Relaxed structures: Zr5Cu2In

In Zr5Cu2In, a fraction x of the In atoms was replaced by Ga. Every composition used one cell of 16 atoms with 2 of these sites, and the atoms and the lattice relaxed.

Zr10Cu4InGa (Cmmm), relaxed in PBEsol (VASP):
{"group": "Cmmm", "cell": {"a": 6.061, "b": 16.262, "c": 6.061}, "sites": [["Cu", "4i", 0, 0.2514, 0], ["Cu", "4j", 0, 0.247, 0.5], ["Ga", "2b", 0, 0.5, 0], ["In", "2d", 0, 0, 0.5], ["Zr", "2a", 0, 0, 0], ["Zr", "2c", 0, 0.5, 0.5], ["Zr", "16r", 0.2475, 0.3635, 0.2479]]}

Zr5Cu2Ga (I4/mmm), relaxed in r2SCAN (VASP):
{"group": "I4/mmm", "cell": {"a": 4.291, "c": 16.351}, "sites": [["Cu", "4e", 0, 0, 0.2525], ["Ga", "2b", 0, 0, 0.5], ["Zr", "2a", 0, 0, 0], ["Zr", "8g", 0, 0.5, 0.135]]}

Zr5Cu2Ga (started in I4/mmm), relaxed in PBEsol (VASP):
{"group": "Fmmm", "cell": {"a": 6.008, "b": 6.009, "c": 16.157}, "sites": [["Cu", "8i", 0, 0, 0.2518], ["Ga", "4b", 0, 0, 0.5], ["Zr", "4a", 0, 0, 0], ["Zr", "16j", 0.25, 0.25, 0.1345]]}
